Relaxed structures: ReIr3

In ReIr3, every Ir atom was replaced by Co, Ru or Pt. Each began in the structure of ReIr3, and the atoms and the lattice relaxed within its symmetry.

ReIr3 (P63/mmc), relaxed in MS1 (VASP):
{"group": "P6_3/mmc", "cell": {"a": 5.445, "c": 4.334}, "sites": [["Ir", "6h", 0.1669, 0.3338, 0.75], ["Re", "2c", "1/3", "2/3", 0.25]]}

ReCo3 (P63/mmc), spin-polarized, relaxed in r2SCAN (our DFT code) (doubtful):
{"group": "P6_3/mmc", "cell": {"a": 5.039, "c": 4.077}, "sites": [["Co", "6h", 0.1649, 0.3299, 0.75], ["Re", "2c", "1/3", "2/3", 0.25]]}

ReCo3 (P63/mmc), spin-polarized, relaxed in MS1 (VASP) (doubtful):
{"group": "P6_3/mmc", "cell": {"a": 5.028, "c": 4.062}, "sites": [["Co", "6h", 0.1649, 0.3297, 0.75], ["Re", "2c", "1/3", "2/3", 0.25]]}

ReCo3 (P63/mmc), spin-polarized, relaxed in HSE06 (our DFT code) (doubtful):
{"group": "P6_3/mmc", "cell": {"a": 5.304, "c": 4.02}, "sites": [["Co", "6h", 0.164, 0.3279, 0.75], ["Re", "2c", "1/3", "2/3", 0.25]]}

ReRu3 (P63/mmc), relaxed in PBEsol (our DFT code):
{"group": "P6_3/mmc", "cell": {"a": 5.413, "c": 4.282}, "sites": [["Re", "2c", "1/3", "2/3", 0.25], ["Ru", "6h", 0.1672, 0.3343, 0.75]]}

ReRu3 (P63/mmc), relaxed in r2SCAN (our DFT code):
{"group": "P6_3/mmc", "cell": {"a": 5.438, "c": 4.294}, "sites": [["Re", "2c", "1/3", "2/3", 0.25], ["Ru", "6h", 0.1675, 0.335, 0.75]]}

ReRu3 (P63/mmc), relaxed in MS1 (VASP):
{"group": "P6_3/mmc", "cell": {"a": 5.419, "c": 4.284}, "sites": [["Re", "2c", "1/3", "2/3", 0.25], ["Ru", "6h", 0.1675, 0.335, 0.75]]}

ReRu3 (P63/mmc), relaxed in HSE06 (our DFT code):
{"group": "P6_3/mmc", "cell": {"a": 5.409, "c": 4.263}, "sites": [["Re", "2c", "1/3", "2/3", 0.25], ["Ru", "6h", 0.1684, 0.3367, 0.75]]}

RePt3 (P63/mmc), relaxed in r2SCAN (our DFT code):
{"group": "P6_3/mmc", "cell": {"a": 5.529, "c": 4.557}, "sites": [["Pt", "6h", 0.1718, 0.3437, 0.75], ["Re", "2c", "1/3", "2/3", 0.25]]}

RePt3 (P63/mmc), relaxed in MS1 (VASP):
{"group": "P6_3/mmc", "cell": {"a": 5.471, "c": 4.522}, "sites": [["Pt", "6h", 0.1716, 0.3432, 0.75], ["Re", "2c", "1/3", "2/3", 0.25]]}

RePt3 (P63/mmc), relaxed in HSE06 (our DFT code):
{"group": "P6_3/mmc", "cell": {"a": 5.512, "c": 4.533}, "sites": [["Pt", "6h", 0.1724, 0.3448, 0.75], ["Re", "2c", "1/3", "2/3", 0.25]]}

ReCo3 (P63/mmc), held on the lattice of ReIr3, spin-polarized, relaxed in PBEsol (our DFT code):
{"group": "P6_3/mmc", "cell": {"a": 5.471, "c": 4.353}, "sites": [["Co", "6h", 0.1769, 0.3537, 0.75], ["Re", "2c", "1/3", "2/3", 0.25]]}

ReCo3 (P63/mmc), held on the lattice of ReIr3, spin-polarized, relaxed in r2SCAN (our DFT code) (doubtful):
{"group": "P6_3/mmc", "cell": {"a": 5.49, "c": 4.366}, "sites": [["Co", "6h", 0.1795, 0.3589, 0.75], ["Re", "2c", "1/3", "2/3", 0.25]]}

ReCo3 (P63/mmc), held on the lattice of ReIr3, spin-polarized, relaxed in MS1 (VASP) (doubtful):
{"group": "P6_3/mmc", "cell": {"a": 5.445, "c": 4.334}, "sites": [["Co", "6h", 0.1804, 0.3608, 0.75], ["Re", "2c", "1/3", "2/3", 0.25]]}
